Monoclinic Sr2Ag3Al from first principles

Sr2Ag3Al was derived from Sr2Zn3Al (Cm) by replacing Zn by Ag.

Our DFT code relaxed the cell in PBEsol, with our DFT code's soft PAW datasets, plane waves to 420 eV, Gaussian smearing of 0.1 eV. A copy was also relaxed with the hybrid HSE06 (our DFT code).

Computing times, on virtual CPUs of a shared AMD EPYC server
Method | k-points | One run
PBEsol (our DFT code) | 9×9×7 | 1.7 min on 1 CPU
r2SCAN+SOC (our DFT code) | 9×9×7 | 1.9 min on 4 CPUs
HSE06 (our DFT code) | 7×7×6 | 1.7 min on 6 CPUs
One run is the wall time to compute the 6-atom cell from scratch, at fixed geometry with those k-points, plus any analysis of its bands, orbitals and charges, which differs between methods.

The plasma energy is the unscreened one, from the bands' slopes on the Fermi surface, which was sampled on a fine grid of its own, and not on the k-mesh. It is not the plasmon's energy, which is shifted by transitions between bands. Among metals that have been measured, Drude fits to optical data mostly come within 10% of such values for simple and noble metals. They are up to about 40% lower for transition metals and their compounds, and lower still for strongly correlated ones. The mean over directions is a root mean square. The resistivity is only the part that phonons cause in a perfect, ordered crystal, by the Boltzmann equation with harmonic phonons and no thermal expansion. In tests, half of 74 compounds measured 1.1 to 2 times r2SCAN's value, or 1.2 to 2.1 times PBEsol's, in part from their defects. A quarter measured more, carbides often several times as much, and a few about a third less than was computed. The mean over directions is the inverse of the mean conductivity, and is near a polycrystal's value. HSE06 tends to make a metal's bands too wide and its moments too large, so a GGA is often nearer to measurement.

The crystal is monoclinic (Cm). Its primitive cell in extended XYZ format, in Å:
6
Lattice="5.4597 -2.3801 0.0491 5.4597 2.3801 0.0491 -5.279 0 5.576" pbc="T T T"
Al -0.081 0 3.351
Ag 4.558 0 2.475
Ag 2.379 0 4.46
Ag -1.893 0 5.399
Sr -5.21 0 5.576
Sr 7.763 0 2.244

Formation energy (eV/atom): PBEsol gives −0.265, HSE06 gives −0.247
Volume per atom (Å³): PBEsol gives 24.36, HSE06 gives 26.13
Resistivity from phonons at 300 K (mean over directions), in μΩ cm: PBEsol gives 35.4
Drude plasma energy (mean over directions), in eV: PBEsol gives 3.35

It has no band gap in PBEsol. It has none in HSE06 either. Local-orbital rev-vdW-DF2 in the program CP2K has no result, as its relaxation didn't settle in 14 steps.

At 0 K, PBEsol finds no imaginary vibration in a supercell of 108 atoms.